Relaxed structures: SnTe

In SnTe, a fraction x of the Sn atoms was replaced by Zn. Every composition used one cell of 8 atoms with 4 of these sites, and the atoms and the lattice relaxed.

ZnSnTe2 (P4/mmm), relaxed in PBEsol (VASP):
{"group": "P4/mmm", "cell": {"a": 4.248, "c": 5.987}, "sites": [["Sn", "1d", 0.5, 0.5, 0.5], ["Te", "1b", 0, 0, 0.5], ["Te", "1c", 0.5, 0.5, 0], ["Zn", "1a", 0, 0, 0]]}
